Relaxed structures: BaZnGa2Ge

The Ge and Zn atoms of BaZnGa2Ge were arranged in different patterns on the sites that they share. All patterns used one cell of 15 atoms with 6 of these sites, and the atoms and the lattice relaxed.

BaZnGa2Ge (F222), I-4m2 order, relaxed in r2SCAN (VASP):
{"group": "F222", "cell": {"a": 6.453, "b": 6.469, "c": 10.636}, "sites": [["Ba", "4a", 0, 0, 0], ["Ga", "8g", 0, 0, 0.3773], ["Ge", "4d", 0.25, 0.25, 0.75], ["Zn", "4c", 0.25, 0.25, 0.25]]}

BaZnGa2Ge (F222), I-4m2 order, relaxed in PBEsol (GPAW):
{"group": "F222", "cell": {"a": 6.397, "b": 6.413, "c": 10.595}, "sites": [["Ba", "4a", 0, 0, 0], ["Ga", "8g", 0, 0, 0.3776], ["Ge", "4d", 0.25, 0.25, 0.75], ["Zn", "4c", 0.25, 0.25, 0.25]]}

BaZnGa2Ge (F222), F222 order, relaxed in PBEsol (GPAW):
{"group": "F222", "cell": {"a": 6.435, "b": 10.525, "c": 19.256}, "sites": [["Ba", "4a", 0, 0, 0], ["Ba", "8g", 0, 0, 0.3332], ["Ga", "8f", 0, 0.122, 0.5], ["Ga", "16k", 0.0101, 0.1237, 0.1664], ["Ge", "4d", 0.25, 0.25, 0.75], ["Ge", "8h", 0.25, 0.25, 0.583], ["Zn", "4c", 0.25, 0.25, 0.25], ["Zn", "8h", 0.25, 0.25, 0.0826]]}

BaZnGa2Ge (C2), relaxed in PBEsol (GPAW):
{"group": "C2", "cell": {"a": 6.399, "b": 19.198, "c": 6.186, "beta": 120.95}, "sites": [["Ba", "2a", 0, 0.3339, 0], ["Ba", "2a", 0, 0.6676, 0], ["Ba", "2a", 0, 0.9985, 0], ["Ga", "4c", 0.1152, 0.8306, 0.2513], ["Ga", "4c", 0.1202, 0.5049, 0.2468], ["Ga", "4c", 0.1211, 0.1641, 0.2403], ["Ge", "2b", 0, 0.2462, 0.5], ["Ge", "2b", 0, 0.4181, 0.5], ["Ge", "2b", 0, 0.9204, 0.5], ["Zn", "2b", 0, 0.0852, 0.5], ["Zn", "2b", 0, 0.5872, 0.5], ["Zn", "2b", 0, 0.7436, 0.5]]}
